Tetragonal YFe9Sn4 from first principles

The starting structure is that of EuCu9Sn4 (I4/mcm), with Cu replaced by Fe, and Eu replaced by Y.

VASP relaxed the atoms and the lattice in PBE, with PBE PAW potentials (Fe_pv, Y_sv, Sn_d), a 520 eV cutoff, Gaussian smearing of 0.1 eV and 4×4×4 k-points along the computed cell's own vectors. The spins are collinear and spin–orbit coupling is left out, so no moment has an orbital part. An atom's moment is the part within a sphere round it, so the atoms' moments needn't add up to the cell's. In a test, such moments on V to Ni lay typically 0.2 to 0.4 μB from measured ordered moments.

Computing times, on virtual CPUs of a shared Intel Xeon server
Method | k-points | Work | Runs | Total CPU time
PBE (VASP) | 4×4×4 | 1 cell of 28 atoms, relaxed | 3 | 4 h
A total includes any relaxation, mostly from another method's geometry, and further runs for band edges, spin states, other properties or references, whose cells and meshes can differ.

The PBE formation energy is against the pure elements, each relaxed by the same method, and has no fitted corrections. In a test on known compounds, such values lay typically 0.05 eV per atom from measured enthalpies, and over 0.18 in one case of ten. It doesn't show whether the crystal is stable against other compounds.

The crystal is tetragonal (I4/mcm). Its 28-atom cell in POSCAR format:
YFe9Sn4
1.0
-4.2814 4.2814 6.1059
4.2814 -4.2814 6.1059
4.2814 4.2814 -6.1059
Fe Y Sn
18 2 8
Direct
0.433 0.729 0.5
0.0545 0.8002 0.8548
0.9455 0.1998 0.1452
0.271 0.771 0.704
0.567 0.271 0.5
0.8002 0.9455 0.7457
0.4455 0.3002 0.7457
0.229 0.933 0.5
0.3002 0.5545 0.8548
0.729 0.229 0.296
0 0.5 0.5
0.1998 0.0545 0.2543
0.933 0.433 0.704
0.6998 0.4455 0.1452
0.067 0.567 0.296
0.5545 0.6998 0.2543
0.5 0 0.5
0.771 0.067 0.5
0.75 0.75 0
0.25 0.25 0
0.6789 0.5576 0.5
0.9424 0.8211 0.5
0.1789 0.6789 0.1213
0.5576 0.0576 0.8787
0.4424 0.9424 0.1213
0.8211 0.3211 0.8787
0.3211 0.4424 0.5
0.0576 0.1789 0.5

Spin moments in μB, in the same order of atoms:
PBE: 2.14 2.42 2.42 2.14 2.14 2.42 2.42 2.14 2.42 2.14 2.39 2.42 2.14 2.42 2.14 2.42 2.39 2.14 −0.19 −0.19 −0.11 −0.11 −0.11 −0.11 −0.11 −0.11 −0.11 −0.11

Property | Method and value
Net spin moment of the 28-atom cell | PBE gives 39.32 μB
Formation energy | PBE gives −0.015 eV/atom
Volume | PBE gives 15.99 Å³ per atom

In PBE the state given has parallel spins, and no gap or one of under 0.1 eV. Its spins started with sizes of 3 μB on Fe. The crystal was relaxed from a start with parallel spins. No other order was tried, so the true one is left open. The relaxation kept the symmetry of the atoms and their starting spins. Any distortions of under 0.02 Å were then averaged out.